Trigonal Ga8PAs6Sb from first principles

This crystal was modelled from Al8PAs6Sb (R3m; itself made from AlAs by substitution) by replacing Al by Ga.

The geometry is from r2SCAN (our DFT code, 500 eV cutoff) under symmetry constraints. Single-point runs followed with the hybrid HSE06 (our DFT code).

Computing times, on virtual CPUs of a shared AMD EPYC server
Method | k-points | One run
r2SCAN (our DFT code) | 8×8×8 | 2.2 min on 4 CPUs
TASK (VASP) | 8×8×8 | not given
HSE06 (our DFT code) | 4×4×4 | 82 s on 6 CPUs
PBEsol0 (our DFT code) | 4×4×4 | 2.1 min on 6 CPUs
One run is the wall time to compute the 16-atom cell from scratch, at fixed geometry with those k-points, plus any analysis of its bands, orbitals and charges, which differs between methods.

Spin-orbit coupling is left out of the properties listed below, though the crystal holds Sb. The formation energy's elemental references include orthorhombic P. For the thermal conductivity, force constants were fitted to randomly displaced supercells, with k-meshes of their own, for the phonons' Boltzmann equation with three-phonon, four-phonon and isotope scattering. The crystal is perfect, ordered and at its 0 K volume, and conduction and scattering by electrons are left out. With r2SCAN or PBEsol, half of about 90 measured crystals came within a fifth and nine in ten within a factor of 2, not counting the softest and most anharmonic, for which no value is given. Where a gap was too narrow for Born charges, long-range dipole forces are left out, which in tests changed a value by up to about 10%. A random alloy can conduct several times less than an ordered one, and tens of times less if its masses differ widely. A learned potential lacks long-range dipole forces, and is typically 10 to 25% from DFT.

The crystal is trigonal (R3m). Its primitive cell in fractional coordinates:
a, b, c = 4.03, 4.03, 26.446 Å; α, β, γ = 94.37°, 90°, 120°
Ga 0.998 0.996 0.994
Ga 0.6234 0.2467 0.8701
Ga 0.2487 0.4974 0.7461
Ga 0.8763 0.7526 0.6288
Ga 0.5016 0.0033 0.5049
Ga 0.127 0.254 0.381
Ga 0.7526 0.5051 0.2577
Ga 0.3727 0.7454 0.1181
P 0.9062 0.8125 0.7187
As 0.6544 0.3088 0.9633
As 0.2798 0.5596 0.8394
As 0.5327 0.0654 0.598
As 0.1581 0.3161 0.4742
As 0.7834 0.5669 0.3503
As 0.0291 0.0581 0.0872
Sb 0.4061 0.8122 0.2183

Property | Method and value
Band gap (eV) | r2SCAN gives 0.11, HSE06 gives 0.51
Formation energy (eV/atom) | r2SCAN gives −0.415
Volume per atom (Å³) | r2SCAN gives 23.16
Mean lattice thermal conductivity at 300 K (W/(m K)) | r2SCAN gives 23.4

The r2SCAN gap is so narrow that the bands may be crossed or inverted. The hybrid PBEsol0 in our DFT code disagrees on the band gap, giving 1.04 eV. The machine-learned potential PET-OMat-S disagrees on the mean lattice thermal conductivity at 300 K, giving 14.5 W/(m K).

At 0 K, r2SCAN finds no imaginary vibration at the zone centre.